Zr3Co3GeSi2 (P-6)

This crystal was built from Ti3Co3GeSi2 (P-6; itself made from TiCoSi by substitution) by replacing Ti by Zr.

How was it computed?
LDA: plane-wave DFT (GPAW), gave the structure
SevenNet-l3i5: machine-learned potential, relaxed for itself
AM05: plane-wave DFT (VASP), relaxed for itself

Computing times, on virtual CPUs of a shared server
Method | k-points | One run
LDA (GPAW) | 6×6×9 | 93 s on 4 CPUs
AM05 (VASP) | 6×6×9 | not given
SevenNet-l3i5 | n/a | under 1 s on 1 CPU
One run is the wall time to compute the 9-atom cell from scratch, at fixed geometry with those k-points, plus any analysis of its bands, orbitals and charges, which differs between methods.

The density of states is a broadened average over interpolated bands, and can be 20% or more from the value at the Fermi level itself. The properties listed below are for a state with no moment on Co.

Where are the atoms?
The crystal is hexagonal (P-6). Its primitive cell in POSCAR format:
Zr3Co3GeSi2
1.0
5.4082 3.1224 0
-5.4082 3.1224 0
0 0 3.7864
Si Zr Co Ge
2 3 3 1
Direct
0.3333 0.6667 0
0.6667 0.3333 0.5
0.245 0.9081 0.5
0.0919 0.337 0.5
0.663 0.755 0.5
0.4362 0.3413 0
0.9052 0.5638 0
0.6587 0.0948 0
0 0 0

What is known of its stability?
At 0 K, SevenNet-l3i5 finds no imaginary vibration in a supercell of 72 atoms.

What does the calculation predict?
Method | Formation energy (eV/atom) | Volume per atom (Å³) | Bulk modulus (GPa) | Density of states at E_F (states/eV per atom)
LDA | −0.860 | 14.21 | n/a | 0.72
SevenNet-l3i5 | −0.791 | 15.06 | 165 | n/a
AM05 | −0.840 | 14.53 | n/a | 0.75

It has no band gap in LDA, and the states at the Fermi level are mainly Co d and Zr d.